Relaxed structures: Cs3RbTe2

In Cs3RbTe2, every Te atom was replaced by S or Se. Each began in the structure of Cs3RbTe2, and the atoms and the lattice relaxed within its symmetry.

Cs3RbTe2 (P-4m2), relaxed in optPBE-vdW (VASP):
{"group": "P-4m2", "cell": {"a": 6.275, "c": 8.871}, "sites": [["Cs", "1a", 0, 0, 0], ["Cs", "1b", 0.5, 0.5, 0], ["Cs", "1c", 0.5, 0.5, 0.5], ["Rb", "1d", 0, 0, 0.5], ["Te", "2g", 0, 0.5, 0.2564]]}

Cs3RbTe2 (P-4m2), relaxed in LDA (CP2K):
{"group": "P-4m2", "cell": {"a": 6.088, "c": 8.582}, "sites": [["Cs", "1a", 0, 0, 0], ["Cs", "1b", 0.5, 0.5, 0], ["Cs", "1c", 0.5, 0.5, 0.5], ["Rb", "1d", 0, 0, 0.5], ["Te", "2g", 0, 0.5, 0.2552]]}

Cs3RbS2 (P-4m2), relaxed in optPBE-vdW (VASP):
{"group": "P-4m2", "cell": {"a": 5.73, "c": 8.101}, "sites": [["Cs", "1a", 0, 0, 0], ["Cs", "1b", 0.5, 0.5, 0], ["Cs", "1c", 0.5, 0.5, 0.5], ["Rb", "1d", 0, 0, 0.5], ["S", "2g", 0, 0.5, 0.2563]]}

Cs3RbSe2 (P-4m2), relaxed in optPBE-vdW (VASP):
{"group": "P-4m2", "cell": {"a": 5.932, "c": 8.388}, "sites": [["Cs", "1a", 0, 0, 0], ["Cs", "1b", 0.5, 0.5, 0], ["Cs", "1c", 0.5, 0.5, 0.5], ["Rb", "1d", 0, 0, 0.5], ["Se", "2g", 0, 0.5, 0.2563]]}

Cs3RbSe2 (P-4m2), held on the lattice of Cs3RbTe2, relaxed in r2SCAN (our DFT code):
{"group": "P-4m2", "cell": {"a": 6.273, "c": 8.868}, "sites": [["Cs", "1a", 0, 0, 0], ["Cs", "1b", 0.5, 0.5, 0], ["Cs", "1c", 0.5, 0.5, 0.5], ["Rb", "1d", 0, 0, 0.5], ["Se", "2g", 0, 0.5, 0.2551]]}

Cs3RbSe2 (P-4m2), held on the lattice of Cs3RbTe2, relaxed in PBEsol (our DFT code):
{"group": "P-4m2", "cell": {"a": 6.158, "c": 8.706}, "sites": [["Cs", "1a", 0, 0, 0], ["Cs", "1b", 0.5, 0.5, 0], ["Cs", "1c", 0.5, 0.5, 0.5], ["Rb", "1d", 0, 0, 0.5], ["Se", "2g", 0, 0.5, 0.2543]]}

Cs3RbSe2 (P-4m2), held on the lattice of Cs3RbTe2, relaxed in optPBE-vdW (VASP):
{"group": "P-4m2", "cell": {"a": 6.275, "c": 8.87}, "sites": [["Cs", "1a", 0, 0, 0], ["Cs", "1b", 0.5, 0.5, 0], ["Cs", "1c", 0.5, 0.5, 0.5], ["Rb", "1d", 0, 0, 0.5], ["Se", "2g", 0, 0.5, 0.2553]]}

Cs3RbSe2 (P-4m2), held on the lattice of Cs3RbTe2, relaxed in LDA (CP2K):
{"group": "P-4m2", "cell": {"a": 6.088, "c": 8.582}, "sites": [["Cs", "1a", 0, 0, 0], ["Cs", "1b", 0.5, 0.5, 0], ["Cs", "1c", 0.5, 0.5, 0.5], ["Rb", "1d", 0, 0, 0.5], ["Se", "2g", 0, 0.5, 0.2531]]}
